Relaxed structures: InAlN2

In InAlN2, one Al atom in 8 (site 2 of 3) was replaced by B, Si or Zn. All runs used one cell of 32 atoms, in which the atoms and the lattice relaxed.

InAlN2 (Cm), relaxed in r2SCAN:
{"group": "Cm", "cell": {"a": 10.742, "b": 6.634, "c": 7.861, "beta": 132.79}, "sites": [["Al", "2a", 0.3378, 0, 0.1671], ["Al", "2a", 0.4113, 0, 0.8296], ["Al", "4b", 0.0826, 0.2551, 0.6673], ["In", "2a", 0.323, 0.5, 0.1584], ["In", "2a", 0.4209, 0.5, 0.8308], ["In", "4b", 0.1696, 0.2461, 0.341], ["N", "2a", 0.1153, 0.5, 0.1385], ["N", "2a", 0.1622, 0, 0.1651], ["N", "2a", 0.2091, 0.5, 0.8049], ["N", "2a", 0.2241, 0, 0.8268], ["N", "4b", 0.414, 0.2269, 0.6836], ["N", "4b", 0.472, 0.2339, 0.3474]]}

InAlN2 (Cm), relaxed in PBEsol:
{"group": "Cm", "cell": {"a": 10.74, "b": 6.628, "c": 7.858, "beta": 132.83}, "sites": [["Al", "2a", 0.338, 0, 0.1662], ["Al", "2a", 0.4109, 0, 0.8294], ["Al", "4b", 0.0829, 0.2542, 0.6675], ["In", "2a", 0.3228, 0.5, 0.1586], ["In", "2a", 0.4205, 0.5, 0.831], ["In", "4b", 0.1695, 0.2458, 0.341], ["N", "2a", 0.1156, 0.5, 0.1394], ["N", "2a", 0.1622, 0, 0.165], ["N", "2a", 0.2093, 0.5, 0.8055], ["N", "2a", 0.2241, 0, 0.8268], ["N", "4b", 0.4138, 0.2274, 0.6835], ["N", "4b", 0.4722, 0.2345, 0.3471]]}

InAlN2 (Cm), relaxed in r2SCAN+rVV10:
{"group": "Cm", "cell": {"a": 10.722, "b": 6.62, "c": 7.845, "beta": 132.79}, "sites": [["Al", "2a", 0.3379, 0, 0.1668], ["Al", "2a", 0.4112, 0, 0.8296], ["Al", "4b", 0.0827, 0.2548, 0.6673], ["In", "2a", 0.3228, 0.5, 0.1583], ["In", "2a", 0.4208, 0.5, 0.8309], ["In", "4b", 0.1696, 0.246, 0.3412], ["N", "2a", 0.1151, 0.5, 0.1386], ["N", "2a", 0.1623, 0, 0.1651], ["N", "2a", 0.2091, 0.5, 0.8049], ["N", "2a", 0.224, 0, 0.8267], ["N", "4b", 0.4141, 0.2269, 0.6837], ["N", "4b", 0.472, 0.234, 0.3474]]}

InAlN2 (Cm), relaxed in HSE06:
{"group": "Cm", "cell": {"a": 10.71, "b": 6.625, "c": 7.846, "beta": 132.78}, "sites": [["Al", "2a", 0.3378, 0, 0.1675], ["Al", "2a", 0.4116, 0, 0.8299], ["Al", "4b", 0.0826, 0.2553, 0.6671], ["In", "2a", 0.3228, 0.5, 0.1582], ["In", "2a", 0.4213, 0.5, 0.831], ["In", "4b", 0.1695, 0.2462, 0.3408], ["N", "2a", 0.1159, 0.5, 0.1395], ["N", "2a", 0.1616, 0, 0.1656], ["N", "2a", 0.21, 0.5, 0.8059], ["N", "2a", 0.224, 0, 0.827], ["N", "4b", 0.4133, 0.2276, 0.683], ["N", "4b", 0.472, 0.2347, 0.3468]]}

Si substituting for Al (site 2 of 3) in InAlN2 (Cm), 1 in 8, relaxed in r2SCAN:
32
Lattice="0.0074 -6.6124 0.0198 -0.017 3.3235 -5.7921 10.7613 -0.0122 0.0249" pbc="T T T"
N 5.826 -3.297 -4.974
N 0.493 0.024 -4.982
N 0.851 -3.284 -4.809
In 7.973 -3.295 -4.846
In 2.616 0.001 -4.846
N 6.244 0 -4.83
Al 8.117 0.01 -4.801
Al 2.704 -3.327 -4.745
In 10.747 -1.662 -3.777
In 5.363 -1.612 -3.792
In 5.368 1.624 -3.809
N 8.563 1.56 -3.757
In 10.714 1.687 -3.791
N 3.2 1.763 -3.758
N 8.598 -1.537 -3.747
N 3.164 -1.768 -3.627
Al 8.061 -4.992 -1.893
Al 2.649 -4.905 -1.939
Si 2.666 -1.692 -1.906
Al 8.071 -1.624 -1.907
N 6.15 -5.123 -1.797
N 0.78 -4.795 -1.817
N 0.89 -1.783 -1.813
N 6.179 -1.52 -1.821
N 3.261 -3.214 -1.162
N 3.305 -0.127 -1.059
N 8.689 -0.001 -1.112
In 5.434 -3.306 -0.956
N 8.759 -3.297 -0.982
In 0.056 0.02 -0.965
Al 5.36 -0.033 -0.995
Al 10.745 -3.313 -0.944

Si substituting for Al (site 2 of 3) in InAlN2 (Cm), 1 in 8, relaxed in PBEsol:
32
Lattice="0.0073 -6.6066 0.0179 -0.0154 3.3189 -5.7822 10.7575 -0.0119 0.0221" pbc="T T T"
N 5.824 -3.296 -4.962
N 0.491 0.023 -4.969
N 0.854 -3.282 -4.804
Al 2.715 -3.323 -4.751
In 7.97 -3.293 -4.841
In 2.61 0 -4.838
N 6.24 -0.002 -4.824
Al 8.121 0.009 -4.802
In 10.741 -1.665 -3.774
In 5.362 -1.611 -3.786
In 5.366 1.62 -3.802
N 8.563 1.561 -3.755
In 10.71 1.688 -3.787
N 3.205 1.755 -3.756
N 8.598 -1.54 -3.747
N 3.171 -1.762 -3.628
Al 8.06 -4.982 -1.892
Al 2.654 -4.91 -1.933
Si 2.668 -1.686 -1.904
Al 8.07 -1.629 -1.905
N 6.147 -5.115 -1.797
N 0.779 -4.794 -1.816
N 0.888 -1.779 -1.812
N 6.176 -1.521 -1.819
N 3.261 -3.213 -1.157
N 3.304 -0.124 -1.056
N 8.686 -0.002 -1.11
In 5.428 -3.303 -0.958
N 8.754 -3.295 -0.984
In 0.051 0.019 -0.964
Al 5.353 -0.032 -0.995
Al 10.738 -3.309 -0.949

Si substituting for Al (site 2 of 3) in InAlN2 (Cm), 1 in 8, relaxed in r2SCAN+rVV10:
32
Lattice="0.0071 -6.5972 0.0198 -0.0175 3.3159 -5.7802 10.7405 -0.0116 0.026" pbc="T T T"
N 5.81 -3.289 -4.962
N 0.491 0.024 -4.971
N 0.851 -3.276 -4.8
In 7.955 -3.286 -4.836
In 2.611 0 -4.836
N 6.234 0 -4.82
Al 8.104 0.011 -4.793
Al 2.703 -3.319 -4.739
In 10.725 -1.659 -3.766
In 5.351 -1.606 -3.783
In 5.357 1.62 -3.799
In 10.693 1.685 -3.781
N 3.193 1.758 -3.751
N 8.581 -1.534 -3.739
N 8.547 1.558 -3.748
N 3.158 -1.764 -3.62
Al 8.045 -4.978 -1.888
Al 2.646 -4.897 -1.933
Si 2.66 -1.688 -1.902
Al 8.055 -1.622 -1.902
N 6.138 -5.111 -1.792
N 0.779 -4.784 -1.812
N 0.887 -1.779 -1.808
N 6.166 -1.516 -1.816
N 3.254 -3.208 -1.159
N 3.298 -0.124 -1.056
N 8.671 0 -1.109
In 5.421 -3.298 -0.953
N 8.741 -3.289 -0.98
In 0.053 0.02 -0.962
Al 5.347 -0.032 -0.993
Al 10.723 -3.304 -0.941

Si substituting for Al (site 2 of 3) in InAlN2 (Cm), 1 in 8, relaxed in HSE06:
32
Lattice="0.0071 -6.6052 0.0167 -0.0151 3.3172 -5.778 10.7353 -0.0117 0.0216" pbc="T T T"
N 5.811 -3.295 -4.96
N 0.494 0.021 -4.965
N 0.845 -3.283 -4.797
In 7.954 -3.293 -4.842
In 2.602 0.004 -4.838
N 6.211 -0.004 -4.815
Al 8.091 0.008 -4.792
Al 2.699 -3.325 -4.739
In 10.717 -1.664 -3.773
In 5.357 -1.617 -3.782
In 5.36 1.625 -3.8
N 8.54 1.56 -3.756
In 10.684 1.684 -3.785
N 3.2 1.752 -3.756
N 8.576 -1.543 -3.748
N 3.166 -1.756 -3.629
Al 8.043 -4.989 -1.895
Al 2.646 -4.9 -1.939
Si 2.666 -1.689 -1.905
Al 8.054 -1.622 -1.906
N 6.13 -5.114 -1.799
N 0.778 -4.794 -1.818
N 0.892 -1.778 -1.815
N 6.161 -1.521 -1.819
N 3.261 -3.21 -1.154
N 3.299 -0.129 -1.06
N 8.673 -0.002 -1.107
In 5.43 -3.303 -0.959
N 8.734 -3.295 -0.982
In 0.061 0.018 -0.964
Al 5.348 -0.033 -0.992
Al 10.722 -3.31 -0.947

Zn substituting for Al (site 2 of 3) in InAlN2 (Cm), 1 in 8, relaxed in r2SCAN:
32
Lattice="-0.0193 -6.6707 -0.0214 -0.0103 3.3167 -5.7485 10.7913 0.0312 0.037" pbc="T T T"
N 0.484 -0.018 -4.96
N 5.892 -3.335 -4.935
N 0.833 -3.356 -4.825
Al 2.724 -3.334 -4.83
In 8.008 -3.331 -4.817
In 2.612 0.007 -4.85
N 6.24 0.011 -4.776
Al 8.12 0.005 -4.764
N 3.238 -1.781 -3.848
In 10.757 -1.685 -3.778
In 5.364 -1.638 -3.781
In 5.366 1.65 -3.768
In 10.78 1.706 -3.758
N 3.207 1.771 -3.754
N 8.591 -1.554 -3.737
N 8.621 1.56 -3.724
Al 2.671 -4.979 -1.913
Al 8.062 -5.026 -1.903
Zn 2.667 -1.66 -1.894
Al 8.077 -1.618 -1.887
N 6.168 -5.137 -1.82
N 0.755 -4.86 -1.833
N 0.649 -1.846 -1.825
N 6.165 -1.49 -1.797
N 3.339 -3.407 -1.101
N 8.693 0.015 -1.089
In 5.449 -3.319 -0.968
N 8.716 -3.333 -0.968
Al 10.709 -3.327 -0.955
In 0.047 -0.012 -0.987
Al 5.354 0.038 -0.948
N 3.399 0.117 -0.933

Zn substituting for Al (site 2 of 3) in InAlN2 (Cm), 1 in 8, relaxed in PBEsol:
32
Lattice="-0.0188 -6.6598 -0.0192 -0.0094 3.3132 -5.7431 10.7849 0.0304 0.0348" pbc="T T T"
N 5.888 -3.329 -4.926
N 0.486 -0.017 -4.95
N 0.834 -3.349 -4.818
Al 2.73 -3.328 -4.826
In 8.003 -3.324 -4.812
In 2.612 0.005 -4.844
N 6.237 0.01 -4.773
Al 8.123 0.007 -4.766
N 3.236 -1.773 -3.835
In 10.751 -1.683 -3.774
In 5.358 -1.633 -3.776
In 5.362 1.646 -3.766
In 10.773 1.705 -3.756
N 3.209 1.765 -3.753
N 8.591 -1.554 -3.737
N 8.619 1.563 -3.724
Al 2.672 -4.975 -1.91
Al 8.06 -5.01 -1.899
Zn 2.667 -1.651 -1.89
Al 8.075 -1.621 -1.886
N 6.162 -5.126 -1.819
N 0.754 -4.855 -1.831
N 0.658 -1.836 -1.824
N 6.162 -1.492 -1.798
N 3.332 -3.394 -1.1
N 8.688 0.016 -1.087
In 5.438 -3.313 -0.966
N 8.713 -3.327 -0.968
Al 10.703 -3.321 -0.957
In 0.044 -0.01 -0.984
Al 5.346 0.035 -0.951
N 3.394 0.108 -0.937

Zn substituting for Al (site 2 of 3) in InAlN2 (Cm), 1 in 8, relaxed in r2SCAN+rVV10:
32
Lattice="-0.0191 -6.6554 -0.0221 -0.0105 3.3085 -5.7367 10.7687 0.0309 0.0373" pbc="T T T"
N 5.877 -3.327 -4.924
N 0.481 -0.019 -4.949
N 0.833 -3.349 -4.816
Al 2.72 -3.328 -4.822
In 7.991 -3.324 -4.807
In 2.605 0.007 -4.841
N 6.228 0.01 -4.767
Al 8.105 0.004 -4.756
N 3.229 -1.777 -3.839
In 10.736 -1.683 -3.769
In 5.351 -1.634 -3.771
In 5.354 1.644 -3.759
N 8.574 -1.552 -3.73
N 8.602 1.557 -3.716
In 10.756 1.702 -3.749
N 3.199 1.766 -3.747
Al 2.666 -4.969 -1.911
Al 8.046 -5.013 -1.899
Zn 2.663 -1.652 -1.89
Al 8.061 -1.616 -1.883
N 6.155 -5.125 -1.816
N 0.754 -4.849 -1.83
N 0.651 -1.842 -1.821
N 6.153 -1.486 -1.793
N 3.33 -3.398 -1.102
N 8.675 0.015 -1.087
In 5.436 -3.311 -0.966
N 8.697 -3.326 -0.967
Al 10.686 -3.321 -0.954
In 0.047 -0.012 -0.985
Al 5.341 0.037 -0.946
N 3.391 0.114 -0.933

Zn substituting for Al (site 2 of 3) in InAlN2 (Cm), 1 in 8, relaxed in HSE06:
32
Lattice="-0.0141 -6.6703 -0.0229 -0.0096 3.3152 -5.7365 10.7619 0.0228 0.0309" pbc="T T T"
N 5.884 -3.342 -4.924
N 0.487 -0.019 -4.943
N 0.827 -3.355 -4.813
Al 2.72 -3.339 -4.821
In 7.991 -3.341 -4.813
In 2.605 0.004 -4.842
N 6.218 0.006 -4.768
Al 8.1 -0.002 -4.758
N 3.243 -1.781 -3.852
In 10.729 -1.693 -3.779
In 5.362 -1.645 -3.782
In 5.352 1.644 -3.767
In -0.008 1.673 -3.788
N 3.2 1.761 -3.752
N 8.571 -1.567 -3.74
N 8.602 1.558 -3.726
Al 2.67 -4.983 -1.909
Al 8.045 -5.034 -1.908
Zn 2.662 -1.655 -1.883
Al 8.058 -1.623 -1.89
N 6.152 -5.139 -1.827
N 0.753 -4.864 -1.833
N 0.639 -1.838 -1.822
N 6.145 -1.5 -1.801
N 3.342 -3.415 -1.097
N 8.671 0.01 -1.087
In 5.447 -3.328 -0.971
N 8.693 -3.34 -0.973
Al 10.685 -3.335 -0.959
In 0.047 -0.009 -0.983
Al 5.342 0.033 -0.948
N 3.389 0.115 -0.931
